Relaxed structures: Zr4Ag

In Zr4Ag, one Ag atom in 5 was replaced by Cd or Au. All runs used one cell of 25 atoms, in which the atoms and the lattice relaxed.

Zr4Ag (I4/mmm), relaxed in r2SCAN:
{"group": "I4/mmm", "cell": {"a": 3.211, "c": 21.292}, "sites": [["Ag", "2a", 0, 0, 0], ["Zr", "4e", 0, 0, 0.197], ["Zr", "4e", 0, 0, 0.4063]]}

Zr4Ag (I4/mmm), relaxed in HSE03:
{"group": "I4/mmm", "cell": {"a": 3.212, "c": 21.358}, "sites": [["Ag", "2a", 0, 0, 0], ["Zr", "4e", 0, 0, 0.1968], ["Zr", "4e", 0, 0, 0.4056]]}

Cd substituting for Ag in Zr4Ag (I4/mmm), 1 in 5, relaxed in r2SCAN:
{"group": "I4/m", "cell": {"a": 7.145, "c": 21.622}, "sites": [["Ag", "8h", 0.101, 0.6998, 0.5], ["Cd", "2a", 0, 0, 0], ["Zr", "4e", 0, 0, 0.1976], ["Zr", "4e", 0, 0, 0.4055], ["Zr", "16i", 0.1001, 0.7003, 0.3024], ["Zr", "16i", 0.1009, 0.6983, 0.0951]]}

Cd substituting for Ag in Zr4Ag (I4/mmm), 1 in 5, relaxed in PBEsol:
{"group": "I4/m", "cell": {"a": 7.036, "c": 21.384}, "sites": [["Ag", "8h", 0.1005, 0.6999, 0.5], ["Cd", "2a", 0, 0, 0], ["Zr", "4e", 0, 0, 0.1983], ["Zr", "4e", 0, 0, 0.4052], ["Zr", "16i", 0.1001, 0.7003, 0.3019], ["Zr", "16i", 0.1008, 0.6983, 0.0955]]}

Cd substituting for Ag in Zr4Ag (I4/mmm), 1 in 5, relaxed in HSE06:
{"group": "I4/m", "cell": {"a": 7.163, "c": 21.622}, "sites": [["Ag", "8h", 0.1015, 0.6998, 0.5], ["Cd", "2a", 0, 0, 0], ["Zr", "4e", 0, 0, 0.1971], ["Zr", "4e", 0, 0, 0.4048], ["Zr", "16i", 0.1002, 0.7004, 0.303], ["Zr", "16i", 0.1008, 0.6984, 0.0957]]}

Au substituting for Ag in Zr4Ag (I4/mmm), 1 in 5, relaxed in r2SCAN:
{"group": "I4/m", "cell": {"a": 7.186, "c": 21.223}, "sites": [["Ag", "8h", 0.0972, 0.7013, 0.5], ["Au", "2a", 0, 0, 0], ["Zr", "4e", 0, 0, 0.1981], ["Zr", "4e", 0, 0, 0.4062], ["Zr", "16i", 0.0996, 0.7012, 0.093], ["Zr", "16i", 0.1003, 0.6993, 0.3034]]}

Au substituting for Ag in Zr4Ag (I4/mmm), 1 in 5, relaxed in PBEsol:
{"group": "I4/m", "cell": {"a": 7.08, "c": 20.998}, "sites": [["Ag", "8h", 0.098, 0.7009, 0.5], ["Au", "2a", 0, 0, 0], ["Zr", "4e", 0, 0, 0.1985], ["Zr", "4e", 0, 0, 0.4059], ["Zr", "16i", 0.0997, 0.7009, 0.0934], ["Zr", "16i", 0.1002, 0.6994, 0.3027]]}

Au substituting for Ag in Zr4Ag (I4/mmm), 1 in 5, relaxed in HSE06:
{"group": "I4/m", "cell": {"a": 7.188, "c": 21.289}, "sites": [["Ag", "8h", 0.0981, 0.701, 0.5], ["Au", "2a", 0, 0, 0], ["Zr", "4e", 0, 0, 0.1974], ["Zr", "4e", 0, 0, 0.4057], ["Zr", "16i", 0.0995, 0.7012, 0.0936], ["Zr", "16i", 0.1003, 0.6996, 0.3038]]}

Au substituting for Ag in Zr4Ag (I4/mmm), 1 in 5, relaxed in HSE03:
{"group": "I4/m", "cell": {"a": 7.189, "c": 21.278}, "sites": [["Ag", "8h", 0.098, 0.701, 0.5], ["Au", "2a", 0, 0, 0], ["Zr", "4e", 0, 0, 0.1976], ["Zr", "4e", 0, 0, 0.4056], ["Zr", "16i", 0.0995, 0.7012, 0.0937], ["Zr", "16i", 0.1002, 0.6995, 0.3036]]}
